Crystal record: Sc2GaYN4 (Imm2)

Sc2GaYN4 was derived from Sc2InAlN4 (P4/mmm; itself made from ScN by substitution) by replacing In by Ga, then rearranging the Sc and Ga atoms into a pattern of space group Imm2, then replacing Al by Y.

We optimised the atoms and lattice with plane-wave PBEsol in VASP, keeping the symmetry. We then ran r2SCAN (VASP) on the result. For comparison we relaxed it with the machine-learned potential PET-OMat-S.

Computing times, on virtual CPUs of a shared server
Method | k-points | One run
PBEsol (VASP) | 8×8×8 | 4 min on 8 CPUs
r2SCAN (VASP) | 8×8×8 | 7.5 min on 12 CPUs
PET-OMat-S | n/a | under 1 s on 1 CPU
One run is the wall time to compute the 16-atom cell from scratch, at fixed geometry with those k-points, plus any analysis of its bands, orbitals and charges, which differs between methods.

A machine-learned potential finds that this structure, once disturbed, distorts and gains at least 11 meV per atom.

The crystal is orthorhombic (Imm2). Its primitive cell in extended XYZ format, in Å:
16
Lattice="0 -4.5756 0 -4.604 0 0 2.302 2.2878 -8.925" pbc="T T T"
N 0 0 -2.134
N -2.302 -2.288 -2.063
N -2.302 0 -4.462
N 0 -2.288 -4.37
N 0 0 -6.894
N -2.302 -2.288 -6.772
N 0 -2.288 -8.855
N -2.302 0 -8.918
Y 0 0 -4.533
Y -2.302 -2.288 -4.472
Sc -2.302 0 -2.108
Sc 0 -2.288 -2.141
Sc -2.302 0 -6.827
Sc -2.302 -2.288 -8.91
Ga 0 -2.288 -6.853
Ga -2.302 -2.288 -0.012

Y has 6 N at 2.29 to 2.41 Å; Sc has 6 N at 2.09 to 2.36 Å; Ga has 6 N at 2.00 to 2.48 Å.

Method | Band gap (eV) | Formation energy (eV/atom) | Volume per atom (Å³)
PBEsol | 0.28 | −1.461 | 11.75
PET-OMat-S | n/a | −1.350 | 12.13
r2SCAN | 0.77 | n/a | n/a

The PBEsol gap is so narrow that the bands may be crossed or inverted.

At 0 K, PET-OMat-S finds it unstable, with imaginary vibration at the zone centre (down to 170i cm⁻¹).